Relaxed structures: V6FeNi

In V6FeNi, every V atom was replaced by Cr, Mn, Ta or W. Each began in the structure of V6FeNi, and the atoms and the lattice relaxed within its symmetry.

V6FeNi (Pm-3), relaxed in PBE:
{"group": "Pm-3", "cell": {"a": 4.656}, "sites": [["Fe", "1b", 0.5, 0.5, 0.5], ["Ni", "1a", 0, 0, 0], ["V", "6f", 0, 0.5, 0.2523]]}
